Computed properties of Ge4Se3S (Cmc21)

Ge4Se3S was built from GeSe (Pnma) by replacing 25% of the Se by S in an ordered pattern, then rearranging the S and Se atoms into a pattern of space group Cmc21.

The geometry is from rev-vdW-DF2 (VASP, 500 eV cutoff) under symmetry constraints. Single-point runs followed with the hybrid PBE0@PBE (GPAW) and r2SCAN (VASP). Values from LDA (GPAW) follow a separate relaxation.

Computing times, on virtual CPUs of a shared server
Method | k-points | One run
rev-vdW-DF2 (VASP) | 5×5×3 | not given
LDA (GPAW) | 5×5×3 | 3.6 min on 2 CPUs
r2SCAN (VASP) | 5×5×3 | not given
PBE0@PBE (GPAW) | 3×3×2 | 3.4 min on 4 CPUs
One run is the wall time to compute the 16-atom cell from scratch, at fixed geometry with those k-points, plus any analysis of its bands, orbitals and charges, which differs between methods.

The formation energy's elemental references include the S8 molecule. In LDA, the conduction edge lies off the points of symmetry and was only roughly located, which at times puts the electron mass 10% or more off. In rev-vdW-DF2, the valence edge lies off the points of symmetry and was only roughly located, which at times puts the hole mass 10% or more off.

Property | rev-vdW-DF2 | PBE0@PBE | r2SCAN | LDA
Band gap (eV) | 0.77 | 1.91 | 0.97 | 0.36
Formation energy (eV/atom) | −0.282 | n/a | n/a | −0.265
Volume per atom (Å³) | 22.88 | n/a | n/a | 20.71
Harmonic-mean electron mass (m_e) | 0.233 | n/a | 0.231 | 0.169
Harmonic-mean hole mass (m_e) | 0.37 | n/a | 0.38 | 0.31

In rev-vdW-DF2 the gap is indirect; the conduction edge is mainly Ge p.

The crystal is orthorhombic, Cmc21 (No. 36), with a = 7.673 Å, b = 8.775 Å, c = 10.873 Å. Its sites are Ge 4a (0, 0.424, 0.1261), 4a (0, 0.069, 0.6182), 8b (0.242, 0.188, 0.3766); S 4a (0, 0.371, 0.3467); Se 4a (0, 0.119, 0.8522), 8b (0.252, 0.125, 0.1428).